Crystal record: Pt7FeNi8 (Fmmm)

This crystal was built from Mn7FeNi8 (Fmmm; itself made from NiMn by substitution) by replacing Mn by Pt.

The DFT code relaxed the cell in PBE, with the DFT code's soft PAW datasets, plane waves to 420 eV, Gaussian smearing of 0.1 eV. That geometry also served for r2SCAN+rVV10. A copy was also relaxed with the machine-learned potential MACE-MPA-0.

Computing times, on virtual CPUs of a shared Intel Xeon (Granite Rapids) server
Method | k-points | One run
PBE | 6×6×6 | 92 s on 12 CPUs
r2SCAN+rVV10 | 6×6×6 | 2.8 min on 8 CPUs
MACE-MPA-0 | n/a | under 1 s on 1 CPU
One run is the wall time to compute the 16-atom cell from scratch, at fixed geometry with those k-points, plus any analysis of its bands, orbitals and charges, which differs between methods.

The cell's proportions changed by 25% as it relaxed. The density of states is a broadened average over interpolated bands, and can be 20% or more from the value at the Fermi level itself. The spins were started parallel, and another order may lie lower.

data_Pt7FeNi8
_symmetry_space_group_name_H-M 'Fmmm'
_symmetry_Int_Tables_number 69
_cell_length_a 5.389
_cell_length_b 10.78
_cell_length_c 14.553
_cell_angle_alpha 90
_cell_angle_beta 90
_cell_angle_gamma 90
loop_
_atom_site_label
_atom_site_fract_x
_atom_site_fract_y
_atom_site_fract_z
Pt1 0 0 0.249
Pt2 0 0.25 0.25
Pt3 0 0 0
Pt4 0 0.2551 0
Fe1 0 0 0.5
Ni1 0.2528 0.1224 0.1231

Property | Method and value
Formation energy (eV/atom) | PBE gives −0.107, MACE-MPA-0 gives −0.107
Spin moment per atom (μB) | PBE gives 0.68, r2SCAN+rVV10 gives 0.79
Volume per atom (Å³) | PBE gives 13.21, MACE-MPA-0 gives 13.21
Bulk modulus (GPa) | MACE-MPA-0 gives 222
Density of states within 0.4 eV of E_F (states/eV per atom) | PBE gives 1.30, r2SCAN+rVV10 gives 0.91

It has no band gap in PBE, and the states at the Fermi level are mainly Ni d and Pt d.

At 0 K, MACE-MPA-0 finds no imaginary vibration in a supercell of 64 atoms.